Cubic MgScNiCu from first principles

The starting structure is a calculated one from the Alexandria database (agm001340704).

r2SCAN: meta-GGA DFT (our DFT code), gave the structure
PBEsol: plane-wave DFT (our DFT code), relaxed for itself

Computing times, on virtual CPUs of a shared AMD EPYC server
Method | k-points | One run
r2SCAN (our DFT code) | 10×10×10 | 26 s on 1 CPU
PBEsol (our DFT code) | 10×10×10 | 18 s on 1 CPU
HLE17 (VASP) | 10×10×10 | not given
SCAN (GPAW) | 10×10×10 | not given
HSE06 (our DFT code) | 8×8×8 | 53 s on 4 CPUs
PBEsol+DMFT (w2dynamics) | 16×16×16 | not given
One run is the wall time to compute the 4-atom cell from scratch, at fixed geometry with those k-points, plus any analysis of its bands, orbitals and charges, which differs between methods. DMFT's k-points and times are for primitive cells, which can have fewer atoms, and one run covers its bands and all the iterations of its loop.

The properties listed below are for a state with no moment on Ni. The plasma energy is the unscreened one, from the bands' slopes on the Fermi surface, which was sampled on a fine grid of its own, and not on the k-mesh. It is not the plasmon's energy, which is shifted by transitions between bands. Among metals that have been measured, Drude fits to optical data mostly come within 10% of such values for simple and noble metals. They are up to about 40% lower for transition metals and their compounds, and lower still for strongly correlated ones. The resistivity is only the part that phonons cause in a perfect, ordered crystal, by the Boltzmann equation with harmonic phonons and no thermal expansion. ABINIT's is scaled to our DFT code's PBEsol plasma energy. In tests, half of 74 compounds measured 1.1 to 2 times r2SCAN's value, or 1.2 to 2.1 times PBEsol's, in part from their defects. A quarter measured more, carbides often several times as much, and a few about a third less than was computed.

The crystal is cubic (F-43m). Its primitive cell in fractional coordinates:
a, b, c = 4.425, 4.425, 4.425 Å; α, β, γ = 60°, 60°, 60°
Mg 0.5 0.5 0.5
Sc 0 0 0
Ni 0.75 0.75 0.75
Cu 0.25 0.25 0.25

Property | Method and value
Formation energy (eV/atom) | r2SCAN gives −0.247, PBEsol gives −0.255
Volume per atom (Å³) | r2SCAN gives 15.31, PBEsol gives 15.05
Resistivity from phonons at 300 K (mean over directions), in μΩ cm | r2SCAN gives 11.4, PBEsol gives 11.7
Drude plasma energy (mean over directions), in eV | r2SCAN gives 6.02, PBEsol gives 5.99

It has no band gap in r2SCAN. It has none in HSE06 either. Dynamical mean-field theory (PBEsol+DMFT in w2dynamics; U = 8.5 eV and J = 0.93 eV on Ni d) describes the paramagnet at 600 K. Such results depend on U and J. The paramagnet is a Fermi liquid. It has a mass enhancement of 1.1 and no large unscreened d moment.

At 0 K, r2SCAN finds no imaginary vibration in a supercell of 256 atoms.